Relaxed structures: Zr6CrSb2

A uniaxial stress strained Zr6CrSb2 along [1-100]. Positive strain is tensile. Indices refer to the conventional cell of the ordered crystal (P-62m). The atoms and the rest of the lattice relaxed, so that the only stress is the imposed one.

Zr6CrSb2 (P-62m), relaxed in PBEsol:
{"group": "P-62m", "cell": {"a": 7.726, "c": 3.62}, "sites": [["Cr", "1a", 0, 0, 0], ["Sb", "2d", "1/3", "2/3", 0.5], ["Zr", "3f", 0, 0.5995, 0], ["Zr", "3g", 0, 0.2414, 0.5]]}

Zr6CrSb2 (P-62m), relaxed in HSE06:
{"group": "P-62m", "cell": {"a": 7.761, "c": 3.678}, "sites": [["Cr", "1a", 0, 0, 0], ["Sb", "2d", "1/3", "2/3", 0.5], ["Zr", "3f", 0, 0.5975, 0], ["Zr", "3g", 0, 0.2377, 0.5]]}

Zr6CrSb2 (P-62m), relaxed in HISS:
{"group": "P-62m", "cell": {"a": 7.75, "c": 3.69}, "sites": [["Cr", "1a", 0, 0, 0], ["Sb", "2d", "1/3", "2/3", 0.5], ["Zr", "3f", 0, 0.5956, 0], ["Zr", "3g", 0, 0.2375, 0.5]]}

Zr6CrSb2 (P-62m), -0.5% uniaxial strain along [1-100], relaxed in r2SCAN:
{"group": "Amm2", "cell": {"a": 3.695, "b": 13.42, "c": 7.814}, "sites": [["Cr", "2a", 0, 0, 0.9956], ["Sb", "4e", 0.5, 0.167, 0.5002], ["Zr", "2a", 0, 0, 0.4018], ["Zr", "2b", 0.5, 0, 0.7602], ["Zr", "4d", 0, 0.2001, 0.7996], ["Zr", "4e", 0.5, 0.1191, 0.1214]]}

Zr6CrSb2 (P-62m), -0.5% uniaxial strain along [1-100], relaxed in PBEsol:
{"group": "Amm2", "cell": {"a": 3.625, "b": 13.315, "c": 7.744}, "sites": [["Cr", "2a", 0, 0, 0.9981], ["Sb", "4e", 0.5, 0.1668, 0.5], ["Zr", "2a", 0, 0, 0.401], ["Zr", "2b", 0.5, 0, 0.7587], ["Zr", "4d", 0, 0.2002, 0.7995], ["Zr", "4e", 0.5, 0.1204, 0.1216]]}

Zr6CrSb2 (P-62m), -0.5% uniaxial strain along [1-100], relaxed in HSE06:
{"group": "Amm2", "cell": {"a": 3.681, "b": 13.376, "c": 7.782}, "sites": [["Cr", "2a", 0, 0, 0.9977], ["Sb", "4e", 0.5, 0.1668, 0.5002], ["Zr", "2a", 0, 0, 0.4026], ["Zr", "2b", 0.5, 0, 0.7626], ["Zr", "4d", 0, 0.2013, 0.7985], ["Zr", "4e", 0.5, 0.1186, 0.1198]]}

Zr6CrSb2 (P-62m), -0.5% uniaxial strain along [1-100], relaxed in HISS:
{"group": "Amm2", "cell": {"a": 3.694, "b": 13.356, "c": 7.766}, "sites": [["Cr", "2a", 0, 0, 0.9988], ["Sb", "4e", 0.5, 0.1667, 0.5001], ["Zr", "2a", 0, 0, 0.4043], ["Zr", "2b", 0.5, 0, 0.7628], ["Zr", "4d", 0, 0.2024, 0.7975], ["Zr", "4e", 0.5, 0.1186, 0.1194]]}

Zr6CrSb2 (P-62m), -1% uniaxial strain along [1-100], relaxed in r2SCAN:
{"group": "Amm2", "cell": {"a": 3.699, "b": 13.353, "c": 7.838}, "sites": [["Cr", "2a", 0, 0, 0.9922], ["Sb", "4e", 0.5, 0.1673, 0.5003], ["Zr", "2a", 0, 0, 0.4026], ["Zr", "2b", 0.5, 0, 0.7599], ["Zr", "4d", 0, 0.1997, 0.7996], ["Zr", "4e", 0.5, 0.1186, 0.1227]]}

Zr6CrSb2 (P-62m), -1% uniaxial strain along [1-100], relaxed in PBEsol:
{"group": "Amm2", "cell": {"a": 3.63, "b": 13.249, "c": 7.762}, "sites": [["Cr", "2a", 0, 0, 0.9964], ["Sb", "4e", 0.5, 0.1669, 0.5], ["Zr", "2a", 0, 0, 0.4015], ["Zr", "2b", 0.5, 0, 0.7589], ["Zr", "4d", 0, 0.2001, 0.7992], ["Zr", "4e", 0.5, 0.1201, 0.1224]]}

Zr6CrSb2 (P-62m), -1% uniaxial strain along [1-100], relaxed in HSE06:
{"group": "Amm2", "cell": {"a": 3.686, "b": 13.309, "c": 7.799}, "sites": [["Cr", "2a", 0, 0, 0.9961], ["Sb", "4e", 0.5, 0.1668, 0.5003], ["Zr", "2a", 0, 0, 0.4028], ["Zr", "2b", 0.5, 0, 0.7628], ["Zr", "4d", 0, 0.2014, 0.7983], ["Zr", "4e", 0.5, 0.1184, 0.1205]]}

Zr6CrSb2 (P-62m), -1% uniaxial strain along [1-100], relaxed in HISS:
{"group": "Amm2", "cell": {"a": 3.699, "b": 13.289, "c": 7.781}, "sites": [["Cr", "2a", 0, 0, 0.9977], ["Sb", "4e", 0.5, 0.1666, 0.5002], ["Zr", "2a", 0, 0, 0.4042], ["Zr", "2b", 0.5, 0, 0.7632], ["Zr", "4d", 0, 0.2025, 0.7973], ["Zr", "4e", 0.5, 0.1185, 0.12]]}

Zr6CrSb2 (P-62m), -1.5% uniaxial strain along [1-100], relaxed in r2SCAN:
{"group": "Amm2", "cell": {"a": 3.706, "b": 13.285, "c": 7.854}, "sites": [["Cr", "2a", 0, 0, 0.9905], ["Sb", "4e", 0.5, 0.1674, 0.5004], ["Zr", "2a", 0, 0, 0.4031], ["Zr", "2b", 0.5, 0, 0.76], ["Zr", "4d", 0, 0.1996, 0.7995], ["Zr", "4e", 0.5, 0.1184, 0.1234]]}

Zr6CrSb2 (P-62m), -1.5% uniaxial strain along [1-100], relaxed in PBEsol:
{"group": "Amm2", "cell": {"a": 3.637, "b": 13.182, "c": 7.778}, "sites": [["Cr", "2a", 0, 0, 0.9952], ["Sb", "4e", 0.5, 0.167, 0.5], ["Zr", "2a", 0, 0, 0.4018], ["Zr", "2b", 0.5, 0, 0.7591], ["Zr", "4d", 0, 0.2001, 0.7989], ["Zr", "4e", 0.5, 0.1199, 0.123]]}

Zr6CrSb2 (P-62m), -1.5% uniaxial strain along [1-100], relaxed in HSE06:
{"group": "Amm2", "cell": {"a": 3.682, "b": 13.241, "c": 7.848}, "sites": [["Cr", "2a", 0, 0, 0.987], ["Sb", "4e", 0.5, 0.1677, 0.5008], ["Zr", "2a", 0, 0, 0.404], ["Zr", "2b", 0.5, 0, 0.7612], ["Zr", "4d", 0, 0.1998, 0.7994], ["Zr", "4e", 0.5, 0.1176, 0.1237]]}

Zr6CrSb2 (P-62m), -1.5% uniaxial strain along [1-100], relaxed in HISS:
{"group": "Amm2", "cell": {"a": 3.704, "b": 13.222, "c": 7.796}, "sites": [["Cr", "2a", 0, 0, 0.9968], ["Sb", "4e", 0.5, 0.1666, 0.5003], ["Zr", "2a", 0, 0, 0.4038], ["Zr", "2b", 0.5, 0, 0.7634], ["Zr", "4d", 0, 0.2026, 0.7972], ["Zr", "4e", 0.5, 0.1185, 0.1205]]}

Zr6CrSb2 (P-62m), -1.5% uniaxial strain along [1-100], other dimensions held, relaxed in r2SCAN:
{"group": "Amm2", "cell": {"a": 3.692, "b": 13.285, "c": 7.787}, "sites": [["Cr", "2a", 0, 0, 0.9936], ["Sb", "4e", 0.5, 0.1672, 0.5003], ["Zr", "2a", 0, 0, 0.403], ["Zr", "2b", 0.5, 0, 0.76], ["Zr", "4d", 0, 0.2003, 0.7991], ["Zr", "4e", 0.5, 0.1189, 0.1224]]}

Zr6CrSb2 (P-62m), -1.5% uniaxial strain along [1-100], other dimensions held, relaxed in PBEsol:
{"group": "Amm2", "cell": {"a": 3.62, "b": 13.182, "c": 7.726}, "sites": [["Cr", "2a", 0, 0, 0.9967], ["Sb", "4e", 0.5, 0.1669, 0.5], ["Zr", "2a", 0, 0, 0.4019], ["Zr", "2b", 0.5, 0, 0.7587], ["Zr", "4d", 0, 0.2004, 0.7988], ["Zr", "4e", 0.5, 0.1203, 0.1225]]}

Zr6CrSb2 (P-62m), -1.5% uniaxial strain along [1-100], other dimensions held, relaxed in HSE06:
{"group": "Amm2", "cell": {"a": 3.677, "b": 13.241, "c": 7.761}, "sites": [["Cr", "2a", 0, 0, 0.9958], ["Sb", "4e", 0.5, 0.1669, 0.5003], ["Zr", "2a", 0, 0, 0.4034], ["Zr", "2b", 0.5, 0, 0.7624], ["Zr", "4d", 0, 0.2015, 0.7981], ["Zr", "4e", 0.5, 0.1185, 0.1208]]}

Zr6CrSb2 (P-62m), -1.5% uniaxial strain along [1-100], other dimensions held, relaxed in HISS:
{"group": "Amm2", "cell": {"a": 3.69, "b": 13.222, "c": 7.75}, "sites": [["Cr", "2a", 0, 0, 0.9977], ["Sb", "4e", 0.5, 0.1666, 0.5002], ["Zr", "2a", 0, 0, 0.4042], ["Zr", "2b", 0.5, 0, 0.7629], ["Zr", "4d", 0, 0.2026, 0.7972], ["Zr", "4e", 0.5, 0.1187, 0.1202]]}
